Relaxed structures: Rb3LaCl6

One point defect at a time was put into Rb3LaCl6: Rb vacancy (site 1 of 2); Rb vacancy (site 2 of 2); La-on-Rb antisite (site 2 of 2). The perfect cell has 30 atoms. Its lattice was held, and the atoms relaxed.

Rb3LaCl6 (R-3), relaxed in PBEsol:
{"group": "R-3", "cell": {"a": 8.13, "c": 19.501}, "sites": [["Cl", "18f", 0.0337, 0.2865, 0.5858], ["La", "3b", 0, 0, 0.5], ["Rb", "3a", 0, 0, 0], ["Rb", "6c", 0, 0, 0.2818]]}

A neutral Rb vacancy (site 1 of 2) in Rb3LaCl6 (R-3), 30-atom cell, spin-polarized, relaxed in PBEsol:
{"group": "P-3", "cell": {"a": 8.13, "c": 19.501}, "sites": [["Cl", "6g", 0.0628, 0.3884, 0.9011], ["Cl", "6g", 0.0647, 0.743, 0.4286], ["Cl", "6g", 0.0714, 0.6871, 0.7314], ["La", "1b", 0, 0, 0.5], ["La", "2d", "1/3", "2/3", 0.8158], ["Rb", "2c", 0, 0, 0.1839], ["Rb", "2d", "1/3", "2/3", 0.0325], ["Rb", "2d", "1/3", "2/3", 0.3226], ["Rb", "2d", "1/3", "2/3", 0.5892]]}

A neutral Rb vacancy (site 2 of 2) in Rb3LaCl6 (R-3), 30-atom cell, spin-polarized, relaxed in PBEsol:
29
Lattice="4.065 7.0408 0 4.065 -7.0408 0 0 0 -19.5012" pbc="T T T"
Cl 5.1 -4.252 -18.175
Cl 1.873 -2.306 -18.177
Cl 5.168 -0.482 -18.181
Rb 4.049 2.35 -16.952
La 4.048 -2.344 -16.453
Cl 2.352 -3.743 -14.757
Cl 6.111 -3.109 -14.761
Cl 3.678 -0.172 -14.764
Rb 4.044 2.353 -12.709
Rb 4.044 -2.334 -12.208
Cl 5.648 0.212 -10.848
Cl 1.387 2.06 -10.824
Cl 5.107 4.792 -10.816
La 8.113 0.006 -9.616
Rb 4.041 2.374 -7.881
Cl 3.148 -5.171 -7.763
Cl 6.931 -1.682 -7.767
Cl 2.061 -0.153 -7.787
Rb 4.048 -2.335 -6.586
Cl 4.902 0.43 -5.177
Cl 1.951 2.615 -5.15
Cl 5.333 4.048 -5.131
Rb 4.067 -7.034 -4.908
La 4.052 2.348 -3.352
Cl 2.494 0.397 -2.165
Cl 6.489 1.956 -2.118
Cl 3.152 4.646 -2.116
Rb 4.044 -2.358 -1.227
Rb 8.116 -0.002 -0.017

A neutral La-on-Rb antisite (site 2 of 2) in Rb3LaCl6 (R-3), 30-atom cell, relaxed in PBEsol:
30
Lattice="4.065 7.0408 0 4.065 -7.0408 0 0 0 -19.5012" pbc="T T T"
Rb 0 0 -19.302
Rb 4.065 2.347 -18.578
Cl 5.045 -4.274 -17.807
Cl 1.906 -2.232 -17.807
Cl 5.244 -0.535 -17.807
La 4.065 -2.347 -16.077
Cl 3.094 -4.584 -14.62
Cl 6.487 -2.069 -14.62
Cl 2.613 -0.388 -14.62
Rb 4.065 2.347 -13.356
La 0 0 -13.346
Cl 5.855 0.24 -11.655
Cl 1.346 1.85 -11.655
Cl 4.995 4.95 -11.655
Rb 4.065 -2.347 -10.583
La 0 0 -9.945
Cl 3.242 -4.795 -8.367
Cl 6.597 -1.836 -8.367
Cl 2.356 -0.41 -8.367
Rb 4.065 2.347 -7.599
Rb 4.065 -2.347 -6.331
Rb 0 0 -5.908
Cl 5.047 0.408 -5.002
Cl 1.894 2.466 -5.002
Cl 5.254 4.167 -5.002
La 4.065 2.347 -3.268
Cl 2.759 0.566 -1.589
Cl 6.26 2.106 -1.589
Cl 3.176 4.369 -1.589
Rb 4.065 -2.347 -0.861
